Crystal record: Rb4NiAu6Si2 (R-3m)

The starting structure is that of K4Au7Ge2 (R-3m), with the Au on one of its sites replaced by Ni, K replaced by Rb, and Ge replaced by Si.

VASP relaxed the atoms and the lattice in PBE, with PBE PAW potentials (Si, Ni_pv, Rb_sv, Au), a 520 eV cutoff, Gaussian smearing of 0.1 eV and 5×5×5 k-points along the computed cell's own vectors. The spins are collinear and spin–orbit coupling is left out, so no moment has an orbital part. An atom's moment is the part within a sphere round it, so the atoms' moments needn't add up to the cell's.

Computing times, on virtual CPUs of a shared Intel Xeon server
Method | k-points | Work | Runs | Total CPU time
PBE (VASP) | 5×5×5 | 1 cell of 13 atoms, relaxed | 6 | 9.4 h
A total includes any relaxation, mostly from another method's geometry, and further runs for band edges, spin states, other properties or references, whose cells and meshes can differ.

The PBE formation energy is against the pure elements, each relaxed by the same method, and has no fitted corrections. In a test on known compounds, such values lay typically 0.05 eV per atom from measured enthalpies, and over 0.18 in one case of ten. It doesn't show whether the crystal is stable against other compounds.

Net spin moment of the 13-atom cell: PBE gives 0.00 μB
Formation energy: PBE gives −0.279 eV/atom
Volume: PBE gives 26.08 Å³ per atom

In PBE the state given has no atom with a moment of 0.1 μB or more, and no gap or one of under 0.1 eV. Its spins started with sizes of 1.5 μB on Ni. The crystal was first relaxed from a start with parallel spins, and two other patterns of signs were then tried at that geometry. Both ended with much the same moments as the first. An order that wasn't tried may lie lower. The relaxation kept the symmetry of the atoms and their starting spins. Any distortions of under 0.02 Å were then averaged out.

The crystal is trigonal, R-3m (No. 166, hexagonal axes), with a = 6.602 Å, c = 26.944 Å. These and the sites are of the conventional cell, and the computed one has 13 atoms.

Element | Site | Position | Spin moment in PBE (μB)
Si | 6c | 0, 0, 0.4529 | 0.00
Ni | 3a | 0, 0, 0 | 0.00
Rb | 6c | 0, 0, 0.3156 | 0.00
Rb | 6c | 0, 0, 0.1898 | 0.00
Au | 18h | 0.1428, 0.2857, 0.0788 | 0.00